Relaxed structures: Cs2LiMnO4

In Cs2LiMnO4, one O atom in 16 (site 2 of 3) was replaced by N, F or Cl. All runs used one cell of 32 atoms, in which the atoms and the lattice relaxed.

N substituting for O (site 2 of 3) in Cs2LiMnO4 (Cmc21), 1 in 16, spin-polarized, relaxed in HSE06:
32
Lattice="-3.0007 -6.1611 -0.0192 -6.0022 -0.0257 -8.2058 6.0034 -0.027 -8.2066" pbc="T T T"
O -1.388 -4.136 -13.965
Li -3.001 -3.627 -13.016
Cs -0.039 -0.9 -12.301
O -2.999 -1.77 -12.226
Cs -6.025 -4.858 -11.2
Cs 0.023 -4.79 -11.209
O -3.003 -4.151 -11.098
Mn -2.999 -2.504 -10.708
O 1.604 -2.163 -9.862
O -4.385 -2.088 -9.864
O -1.609 -2.095 -9.867
Li -5.997 -2.596 -8.908
Li -0.006 -2.599 -8.896
Cs 3.005 -5.22 -8.253
Cs -3.003 -5.27 -8.201
O -5.99 -4.452 -8.108
O -0.011 -4.46 -8.106
Cs 3.012 -1.352 -7.155
Cs -3.01 -1.345 -7.147
O -5.999 -2.06 -6.998
O -0.003 -2.072 -6.989
Mn -5.999 -3.705 -6.596
Mn -0.001 -3.718 -6.591
O -4.609 -4.111 -5.753
O 1.392 -4.126 -5.755
O -1.389 -4.13 -5.748
Li -2.997 -3.722 -4.784
Cs 0.032 -0.923 -4.076
N -3.005 -1.732 -3.941
O -2.997 -4.136 -2.929
Mn -3.005 -2.449 -2.547
O -1.602 -2.13 -1.666

N substituting for O (site 2 of 3) in Cs2LiMnO4 (Cmc21), 1 in 16, spin-polarized, relaxed in PBEsol:
32
Lattice="-2.9781 -6.0093 -0.009 -5.9561 -0.0121 -8.1003 5.9577 -0.0128 -8.1014" pbc="T T T"
O -1.395 -4.079 -13.777
Li -2.978 -3.533 -12.839
O -2.975 -1.676 -12.108
Cs -0.02 -0.842 -12.145
Cs -5.972 -4.728 -11.051
Cs 0.018 -4.666 -11.058
O -2.98 -4.051 -10.931
Mn -2.976 -2.388 -10.566
O -1.58 -1.955 -9.727
O 1.579 -2.024 -9.717
O -4.369 -1.948 -9.725
Li -5.948 -2.499 -8.782
Li -0.008 -2.505 -8.771
Cs -2.98 -5.158 -8.099
Cs 2.982 -5.12 -8.138
O -5.941 -4.358 -8.045
O -0.014 -4.368 -8.043
Cs 2.986 -1.31 -7.051
Cs -2.984 -1.295 -7.036
O -5.954 -1.973 -6.884
O -0.002 -1.987 -6.875
Mn -0.001 -3.65 -6.503
Mn -5.953 -3.635 -6.508
O -4.559 -4.067 -5.666
O -1.394 -4.085 -5.661
O 1.398 -4.083 -5.672
Li -2.975 -3.607 -4.71
Cs 0.018 -0.868 -4.031
N -2.982 -1.656 -3.938
O -2.974 -4.056 -2.851
Mn -2.981 -2.36 -2.508
O -1.58 -2.002 -1.622

N substituting for O (site 2 of 3) in Cs2LiMnO4 (Cmc21), 1 in 16, spin-polarized, relaxed in r2SCAN:
32
Lattice="-2.9996 -6.0683 -0.0153 -5.9989 -0.0207 -8.1759 6.0003 -0.0211 -8.1768" pbc="T T T"
O -1.397 -4.097 -13.906
Li -2.999 -3.57 -12.966
Cs -0.031 -0.856 -12.284
O -2.996 -1.714 -12.201
Cs -6.015 -4.785 -11.14
Cs 0.017 -4.724 -11.15
O -3.001 -4.097 -11.054
Mn -2.998 -2.44 -10.667
O 1.597 -2.095 -9.81
O -4.393 -2.016 -9.82
O -1.599 -2.022 -9.82
Li -5.991 -2.543 -8.871
Li -0.008 -2.548 -8.86
Cs -3.001 -5.215 -8.195
Cs 3.003 -5.175 -8.236
O -5.985 -4.399 -8.098
O -0.013 -4.408 -8.095
Cs -3.006 -1.316 -7.098
Cs 3.007 -1.328 -7.105
O -5.996 -2.006 -6.968
O -0.003 -2.019 -6.959
Mn -5.996 -3.661 -6.569
Mn -0.002 -3.676 -6.563
O -4.598 -4.079 -5.722
O -1.398 -4.096 -5.716
O 1.4 -4.092 -5.724
Li -2.997 -3.645 -4.763
Cs 0.03 -0.876 -4.092
N -3.004 -1.684 -3.949
O -2.997 -4.091 -2.903
Mn -3.003 -2.399 -2.534
O -1.598 -2.068 -1.641
